Sc2Hf2O5Se2 (I4/mmm)

Sc2Hf2O5Se2 was modelled from La2Hf2O5Se2 (I4/mmm) by replacing La by Sc.

Our DFT code relaxed the cell in r2SCAN, with our DFT code's soft PAW datasets, plane waves to 500 eV, Gaussian smearing of 0.02 eV. That geometry also served for the hybrid HSE06 (VASP). A copy was also relaxed with PBEsol (our DFT code).

Computing times, on virtual CPUs of a shared AMD EPYC server
Method | k-points | One run
r2SCAN (our DFT code) | 7×7×7 | 85 s on 1 CPU
PBEsol (our DFT code) | 7×7×7 | 53 s on 1 CPU
MN15-L (VASP) | 7×7×7 | not given
r2SCAN+D3(BJ) (our DFT code) | 7×7×7 | 50 s on 1 CPU
DD-RSH-CAM (our DFT code) | 4×4×4 | 1.9 min on 2 CPUs
HSE06 (VASP) | 4×4×4 | not given
One run is the wall time to compute the 11-atom cell from scratch, at fixed geometry with those k-points, plus any analysis of its bands, orbitals and charges, which differs between methods. One run of DD-RSH-CAM (our DFT code) leaves out the run for its permittivity.

A machine-learned potential finds that this structure, once disturbed, distorts and gains at least 37 meV per atom. A static permittivity above about 25 can be sensitive to the pseudopotential for Hf. Programs then differ by 10 to 40%, and two that agree can share an error.

The crystal is tetragonal (I4/mmm). Its primitive cell in POSCAR format:
Sc2Hf2O5Se2
1.0
0 -3.8451 0
-3.8451 0 0
1.9225 -1.9225 -11.9311
O Se Sc Hf
5 2 2 2
Direct
0 0 0
0.6083 0.8917 0.7834
0.3917 0.1083 0.2166
0.1083 0.3917 0.7834
0.8917 0.6083 0.2166
0.2104 0.7896 0.5792
0.7896 0.2104 0.4208
0.3316 0.6684 0.3369
0.6684 0.3316 0.6631
0.0816 0.9184 0.8369
0.9184 0.0816 0.1631

At 0 K, r2SCAN finds no imaginary vibration at the zone centre, though the machine-learned potential MACE-MPA-0 finds it unstable, with imaginary vibration in a supercell of 44 atoms (down to 158i cm⁻¹).

Property | r2SCAN | HSE06 | PBEsol
Band gap (eV) | 1.72 | 2.31 | 1.29
Formation energy (eV/atom) | −3.105 | n/a | −2.895
Volume per atom (Å³) | 16.04 | n/a | 15.76
Mean static permittivity | 26.1 | n/a | n/a
Bulk modulus (GPa) | n/a | n/a | 135

In r2SCAN the gap is direct; the valence edge is mainly Se p; the conduction edge is mainly Sc d and Hf d.